ErCoAl (Amm2)

The starting structure is Materials Project mp-1225728.

Method
VASP relaxed the atoms and the lattice in PBE, with PBE PAW potentials (Al, Co, Er_3), a 520 eV cutoff, Gaussian smearing of 0.1 eV and 3×6×6 k-points along the computed cell's own vectors. The spins are collinear and spin–orbit coupling is left out, so no moment has an orbital part. An atom's moment is the part within a sphere round it, so the atoms' moments needn't add up to the cell's. In a test, a search of spin orders like the one below ended with antiparallel spins for three in four known antiferromagnets, and with parallel ones for seven in eight ferromagnets.

Computing times, on virtual CPUs of a shared Intel Xeon server
Method | k-points | Work | Runs | Total CPU time
PBE (VASP) | 3×6×6 | 1 cell of 12 atoms, relaxed | 6 | 13 h
A total includes any relaxation, mostly from another method's geometry, and further runs for band edges, spin states, other properties or references, whose cells and meshes can differ.

The 4f electrons of Er are frozen in the core, as in Er³⁺, so no computed moment includes theirs. By Hund's rules the free ion has 9 μB, from spin and orbit together, and a crystal's field can lower that. The PBE formation energy is against the pure elements, each relaxed by the same method, and has no fitted corrections. In a test on known compounds, such values lay typically 0.05 eV per atom from measured enthalpies, and over 0.18 in one case of ten. It doesn't show whether the crystal is stable against other compounds.

Structure
The crystal is orthorhombic (Amm2). Its 12-atom cell in POSCAR format:
ErCoAl
1.0
8.3844 0 0
0 2.6773 4.5781
0 -2.6773 4.5781
Al Co Er
4 4 4
Direct
0.7258 0.9969 0.9969
0.2742 0.9969 0.9969
0 0.8348 0.3385
0 0.3385 0.8348
0 0.8338 0.8338
0.5 0.1749 0.6392
0.5 0.6392 0.1749
0.5 0.1745 0.1745
0.798 0.3343 0.3343
0.675 0.6711 0.6711
0.325 0.6711 0.6711
0.202 0.3343 0.3343

Spin moments in μB, without the 4f electrons of Er, in the same order of atoms:
PBE: 0.00 0.00 0.00 0.00 0.07 0.31 0.31 0.45 −0.02 −0.06 −0.06 −0.02

Results
Net spin moment of the 12-atom cell, without the 4f electrons of Er: PBE gives 0.95 μB
Formation energy: PBE gives −0.396 eV/atom
Volume: PBE gives 17.13 Å³ per atom

In PBE the state given has parallel spins, and no gap or one of under 0.1 eV. Its spins started with sizes of 2.5 μB on Co. The crystal was first relaxed from a start with parallel spins, and two other patterns of signs were then tried at that geometry. The first state is the one given. The nearest other had no atom with a moment of 0.1 μB or more, with a net moment of 0.00 μB for this cell, and lay within 1 meV per atom of Co of it, above or below. So small a difference leaves the true order open. The relaxation kept the symmetry of the atoms and their starting spins. Any distortions of under 0.02 Å were then averaged out.